Relaxed structures: CaGe2O5

In CaGe2O5, one Ge atom in 8 (site 1 of 3) was replaced by Na, Rh or Re. All runs used one cell of 32 atoms, in which the atoms and the lattice relaxed.

Na substituting for Ge (site 1 of 3) in CaGe2O5 (P-1), 1 in 8, spin-polarized, relaxed in HSE06:
{"group": "P-1", "cell": {"a": 6.703, "b": 7.805, "c": 8.056, "alpha": 67.67, "beta": 89.13, "gamma": 87.49}, "sites": [["Ca", "2i", 0.0925, 0.5688, 0.2386], ["Ca", "2i", 0.3806, 0.951, 0.3], ["Ge", "1h", 0.5, 0.5, 0.5], ["Ge", "2i", 0.1219, 0.182, 0.5565], ["Ge", "2i", 0.2566, 0.7265, 0.737], ["Ge", "2i", 0.4168, 0.3029, 0.9296], ["Na", "1a", 0, 0, 0], ["O", "2i", 0.0109, 0.2544, 0.3395], ["O", "2i", 0.0601, 0.8446, 0.2856], ["O", "2i", 0.1421, 0.7676, 0.932], ["O", "2i", 0.2168, 0.4648, 0.8732], ["O", "2i", 0.2408, 0.3896, 0.5303], ["O", "2i", 0.2913, 0.9928, 0.5897], ["O", "2i", 0.3455, 0.074, 0.9696], ["O", "2i", 0.3881, 0.689, 0.5554], ["O", "2i", 0.4213, 0.6465, 0.2538], ["O", "2i", 0.4987, 0.7247, 0.8562]]}

Na substituting for Ge (site 1 of 3) in CaGe2O5 (P-1), 1 in 8, spin-polarized, relaxed in PBEsol:
{"group": "P-1", "cell": {"a": 6.647, "b": 7.887, "c": 7.952, "alpha": 68.11, "beta": 87.66, "gamma": 87.41}, "sites": [["Ca", "2i", 0.0896, 0.5717, 0.2369], ["Ca", "2i", 0.3905, 0.9477, 0.2921], ["Ge", "1h", 0.5, 0.5, 0.5], ["Ge", "2i", 0.1226, 0.1818, 0.5544], ["Ge", "2i", 0.2499, 0.731, 0.7382], ["Ge", "2i", 0.4081, 0.3069, 0.9294], ["Na", "1a", 0, 0, 0], ["O", "2i", 0.0195, 0.2581, 0.3319], ["O", "2i", 0.0684, 0.8467, 0.2854], ["O", "2i", 0.1564, 0.7724, 0.9378], ["O", "2i", 0.2089, 0.4692, 0.8839], ["O", "2i", 0.2342, 0.3905, 0.5388], ["O", "2i", 0.2928, 0.9943, 0.5833], ["O", "2i", 0.3407, 0.0828, 0.9572], ["O", "2i", 0.3878, 0.6921, 0.5536], ["O", "2i", 0.4196, 0.6378, 0.2559], ["O", "2i", 0.4972, 0.2688, 0.1485]]}

Na substituting for Ge (site 1 of 3) in CaGe2O5 (P-1), 1 in 8, spin-polarized, relaxed in r2SCAN:
{"group": "P-1", "cell": {"a": 6.669, "b": 7.829, "c": 7.992, "alpha": 67.99, "beta": 88.47, "gamma": 87.39}, "sites": [["Ca", "2i", 0.0913, 0.5687, 0.2375], ["Ca", "2i", 0.3846, 0.9498, 0.2964], ["Ge", "1h", 0.5, 0.5, 0.5], ["Ge", "2i", 0.1221, 0.1818, 0.5558], ["Ge", "2i", 0.2549, 0.7292, 0.7377], ["Ge", "2i", 0.4123, 0.3048, 0.9299], ["Na", "1a", 0, 0, 0], ["O", "2i", 0.014, 0.2541, 0.3365], ["O", "2i", 0.0636, 0.8454, 0.2852], ["O", "2i", 0.1446, 0.7717, 0.9334], ["O", "2i", 0.2135, 0.4676, 0.879], ["O", "2i", 0.2378, 0.3899, 0.5344], ["O", "2i", 0.2925, 0.9938, 0.5873], ["O", "2i", 0.3417, 0.0782, 0.9623], ["O", "2i", 0.3876, 0.6898, 0.5549], ["O", "2i", 0.421, 0.6427, 0.2541], ["O", "2i", 0.4988, 0.272, 0.1463]]}

Na substituting for Ge (site 1 of 3) in CaGe2O5 (P-1), 1 in 8, spin-polarized, relaxed in r2SCAN+D3(BJ)-ATM:
{"group": "P-1", "cell": {"a": 6.645, "b": 7.813, "c": 7.966, "alpha": 68.06, "beta": 88.35, "gamma": 87.38}, "sites": [["Ca", "2i", 0.0911, 0.5684, 0.2378], ["Ca", "2i", 0.3849, 0.9502, 0.2959], ["Ge", "1h", 0.5, 0.5, 0.5], ["Ge", "2i", 0.1221, 0.1817, 0.5556], ["Ge", "2i", 0.2549, 0.7296, 0.738], ["Ge", "2i", 0.4114, 0.3048, 0.9302], ["Na", "1a", 0, 0, 0], ["O", "2i", 0.015, 0.2533, 0.3357], ["O", "2i", 0.0645, 0.8459, 0.2849], ["O", "2i", 0.1445, 0.7723, 0.9342], ["O", "2i", 0.2125, 0.4681, 0.8802], ["O", "2i", 0.2367, 0.3903, 0.5354], ["O", "2i", 0.2932, 0.9939, 0.5873], ["O", "2i", 0.3417, 0.078, 0.9612], ["O", "2i", 0.3877, 0.6901, 0.5547], ["O", "2i", 0.421, 0.6419, 0.254], ["O", "2i", 0.4976, 0.272, 0.147]]}

Rh substituting for Ge (site 1 of 3) in CaGe2O5 (P-1), 1 in 8, spin-polarized, relaxed in HSE06:
{"group": "P-1", "cell": {"a": 6.595, "b": 7.691, "c": 7.83, "alpha": 69.31, "beta": 86.78, "gamma": 86.04}, "sites": [["Ca", "2i", 0.1116, 0.2115, 0.553], ["Ca", "2i", 0.3896, 0.2896, 0.9459], ["Ge", "1h", 0.5, 0.5, 0.5], ["Ge", "2i", 0.1251, 0.556, 0.1879], ["Ge", "2i", 0.2515, 0.7464, 0.7475], ["Ge", "2i", 0.3783, 0.9413, 0.3132], ["O", "2i", 0.0155, 0.3412, 0.2422], ["O", "2i", 0.0622, 0.2639, 0.8489], ["O", "2i", 0.1275, 0.9439, 0.8], ["O", "2i", 0.2024, 0.906, 0.4956], ["O", "2i", 0.2335, 0.5302, 0.3962], ["O", "2i", 0.2803, 0.9661, 0.1012], ["O", "2i", 0.2964, 0.5911, 0.0011], ["O", "2i", 0.377, 0.5546, 0.6914], ["O", "2i", 0.4417, 0.2464, 0.642], ["O", "2i", 0.4858, 0.1564, 0.2612], ["Rh", "1a", 0, 0, 0]]}

Rh substituting for Ge (site 1 of 3) in CaGe2O5 (P-1), 1 in 8, spin-polarized, relaxed in PBEsol:
{"group": "P-1", "cell": {"a": 6.551, "b": 7.646, "c": 7.887, "alpha": 69.43, "beta": 87.11, "gamma": 85.47}, "sites": [["Ca", "2i", 0.1006, 0.2192, 0.5568], ["Ca", "2i", 0.3989, 0.2832, 0.9434], ["Ge", "1h", 0.5, 0.5, 0.5], ["Ge", "2i", 0.1255, 0.5546, 0.1858], ["Ge", "2i", 0.2516, 0.7464, 0.7476], ["Ge", "2i", 0.3774, 0.9428, 0.3148], ["O", "2i", 0.0194, 0.3351, 0.2476], ["O", "2i", 0.0695, 0.2645, 0.8554], ["O", "2i", 0.1255, 0.9486, 0.797], ["O", "2i", 0.2009, 0.9112, 0.4963], ["O", "2i", 0.2265, 0.541, 0.3959], ["O", "2i", 0.2859, 0.9548, 0.1022], ["O", "2i", 0.2981, 0.5859, 0.0005], ["O", "2i", 0.3787, 0.5502, 0.6941], ["O", "2i", 0.435, 0.2457, 0.6362], ["O", "2i", 0.4821, 0.1621, 0.2551], ["Rh", "1a", 0, 0, 0]]}

Rh substituting for Ge (site 1 of 3) in CaGe2O5 (P-1), 1 in 8, spin-polarized, relaxed in r2SCAN:
{"group": "P-1", "cell": {"a": 6.561, "b": 7.658, "c": 7.873, "alpha": 69.4, "beta": 86.89, "gamma": 85.55}, "sites": [["Ca", "2i", 0.1039, 0.2173, 0.5555], ["Ca", "2i", 0.3969, 0.2847, 0.9439], ["Ge", "1h", 0.5, 0.5, 0.5], ["Ge", "2i", 0.1254, 0.554, 0.1862], ["Ge", "2i", 0.2516, 0.7462, 0.7471], ["Ge", "2i", 0.3785, 0.9428, 0.3149], ["O", "2i", 0.0178, 0.3371, 0.2448], ["O", "2i", 0.0669, 0.2661, 0.8528], ["O", "2i", 0.129, 0.9467, 0.798], ["O", "2i", 0.202, 0.909, 0.4959], ["O", "2i", 0.2299, 0.5374, 0.3942], ["O", "2i", 0.2853, 0.9582, 0.1034], ["O", "2i", 0.2966, 0.5879, 0.0002], ["O", "2i", 0.3769, 0.5523, 0.6918], ["O", "2i", 0.4381, 0.2461, 0.637], ["O", "2i", 0.4836, 0.1601, 0.2588], ["Rh", "1a", 0, 0, 0]]}

Rh substituting for Ge (site 1 of 3) in CaGe2O5 (P-1), 1 in 8, spin-polarized, relaxed in r2SCAN+D3(BJ)-ATM:
{"group": "P-1", "cell": {"a": 6.534, "b": 7.63, "c": 7.871, "alpha": 69.42, "beta": 86.95, "gamma": 85.37}, "sites": [["Ca", "2i", 0.1015, 0.2191, 0.5563], ["Ca", "2i", 0.3992, 0.2832, 0.9433], ["Ge", "1h", 0.5, 0.5, 0.5], ["Ge", "2i", 0.1255, 0.5532, 0.1856], ["Ge", "2i", 0.2517, 0.7463, 0.7471], ["Ge", "2i", 0.3782, 0.9436, 0.3154], ["O", "2i", 0.0188, 0.3354, 0.2454], ["O", "2i", 0.0683, 0.2664, 0.8544], ["O", "2i", 0.1295, 0.9477, 0.7978], ["O", "2i", 0.2017, 0.9101, 0.4962], ["O", "2i", 0.2286, 0.5396, 0.3936], ["O", "2i", 0.2863, 0.956, 0.1041], ["O", "2i", 0.2967, 0.587, 0.9999], ["O", "2i", 0.3766, 0.5515, 0.6918], ["O", "2i", 0.437, 0.2459, 0.6353], ["O", "2i", 0.4825, 0.1617, 0.2581], ["Rh", "1a", 0, 0, 0]]}

Re substituting for Ge (site 1 of 3) in CaGe2O5 (P-1), 1 in 8, spin-polarized, relaxed in HSE06:
{"group": "P-1", "cell": {"a": 6.617, "b": 7.719, "c": 7.865, "alpha": 69.11, "beta": 87.28, "gamma": 85.7}, "sites": [["Ca", "2i", 0.1424, 0.5355, 0.1941], ["Ca", "2i", 0.3644, 0.9574, 0.3055], ["Ge", "1h", 0.5, 0.5, 0.5], ["Ge", "2i", 0.1283, 0.1927, 0.5579], ["Ge", "2i", 0.2528, 0.7437, 0.7476], ["Ge", "2i", 0.3815, 0.3093, 0.9377], ["O", "2i", 0.0193, 0.2189, 0.3507], ["O", "2i", 0.0471, 0.8331, 0.2625], ["O", "2i", 0.1426, 0.7949, 0.9398], ["O", "2i", 0.1931, 0.4907, 0.8868], ["O", "2i", 0.2406, 0.4041, 0.5045], ["O", "2i", 0.2785, 0.0937, 0.9929], ["O", "2i", 0.3066, 0.0018, 0.6059], ["O", "2i", 0.3708, 0.6923, 0.5563], ["O", "2i", 0.4504, 0.6591, 0.2481], ["O", "2i", 0.4763, 0.292, 0.1488], ["Re", "1a", 0, 0, 0]]}

Re substituting for Ge (site 1 of 3) in CaGe2O5 (P-1), 1 in 8, spin-polarized, relaxed in PBEsol:
{"group": "P-1", "cell": {"a": 6.567, "b": 7.681, "c": 7.912, "alpha": 69.24, "beta": 87.66, "gamma": 85.16}, "sites": [["Ca", "2i", 0.15, 0.5301, 0.1913], ["Ca", "2i", 0.3527, 0.9641, 0.3077], ["Ge", "1h", 0.5, 0.5, 0.5], ["Ge", "2i", 0.129, 0.1941, 0.56], ["Ge", "2i", 0.2535, 0.7444, 0.7474], ["Ge", "2i", 0.382, 0.3078, 0.9357], ["O", "2i", 0.0257, 0.2083, 0.3513], ["O", "2i", 0.047, 0.83, 0.2602], ["O", "2i", 0.1442, 0.7928, 0.9423], ["O", "2i", 0.1871, 0.4909, 0.8815], ["O", "2i", 0.2358, 0.4107, 0.4999], ["O", "2i", 0.2808, 0.0885, 0.9961], ["O", "2i", 0.3144, 0.0023, 0.6115], ["O", "2i", 0.3701, 0.697, 0.5534], ["O", "2i", 0.448, 0.6639, 0.2486], ["O", "2i", 0.4696, 0.3005, 0.1483], ["Re", "1a", 0, 0, 0]]}

Re substituting for Ge (site 1 of 3) in CaGe2O5 (P-1), 1 in 8, spin-polarized, relaxed in r2SCAN:
{"group": "P-1", "cell": {"a": 6.584, "b": 7.693, "c": 7.891, "alpha": 69.22, "beta": 87.38, "gamma": 85.28}, "sites": [["Ca", "2i", 0.1472, 0.5313, 0.1929], ["Ca", "2i", 0.3582, 0.9615, 0.3065], ["Ge", "1h", 0.5, 0.5, 0.5], ["Ge", "2i", 0.1285, 0.1937, 0.5593], ["Ge", "2i", 0.2531, 0.7438, 0.7474], ["Ge", "2i", 0.3822, 0.3083, 0.9363], ["O", "2i", 0.0227, 0.2126, 0.3518], ["O", "2i", 0.0479, 0.8305, 0.2621], ["O", "2i", 0.1438, 0.7929, 0.9407], ["O", "2i", 0.1904, 0.4904, 0.8829], ["O", "2i", 0.2384, 0.4069, 0.5033], ["O", "2i", 0.2814, 0.0909, 0.9932], ["O", "2i", 0.31, 0.0019, 0.6097], ["O", "2i", 0.3709, 0.6943, 0.5555], ["O", "2i", 0.4491, 0.6612, 0.2487], ["O", "2i", 0.4724, 0.2972, 0.1478], ["Re", "1a", 0, 0, 0]]}

Re substituting for Ge (site 1 of 3) in CaGe2O5 (P-1), 1 in 8, spin-polarized, relaxed in r2SCAN+D3(BJ)-ATM:
{"group": "P-1", "cell": {"a": 6.557, "b": 7.669, "c": 7.886, "alpha": 69.24, "beta": 87.43, "gamma": 85.12}, "sites": [["Ca", "2i", 0.149, 0.5298, 0.1924], ["Ca", "2i", 0.356, 0.963, 0.3071], ["Ge", "1h", 0.5, 0.5, 0.5], ["Ge", "2i", 0.1284, 0.1942, 0.5597], ["Ge", "2i", 0.2533, 0.7438, 0.7474], ["Ge", "2i", 0.3825, 0.3077, 0.9359], ["O", "2i", 0.0239, 0.2101, 0.3521], ["O", "2i", 0.048, 0.8295, 0.2619], ["O", "2i", 0.1445, 0.7921, 0.9411], ["O", "2i", 0.1894, 0.4903, 0.8814], ["O", "2i", 0.2375, 0.4081, 0.5027], ["O", "2i", 0.2824, 0.0896, 0.9938], ["O", "2i", 0.3112, 0.0019, 0.6113], ["O", "2i", 0.3708, 0.6949, 0.5553], ["O", "2i", 0.4489, 0.6621, 0.249], ["O", "2i", 0.471, 0.2992, 0.1475], ["Re", "1a", 0, 0, 0]]}
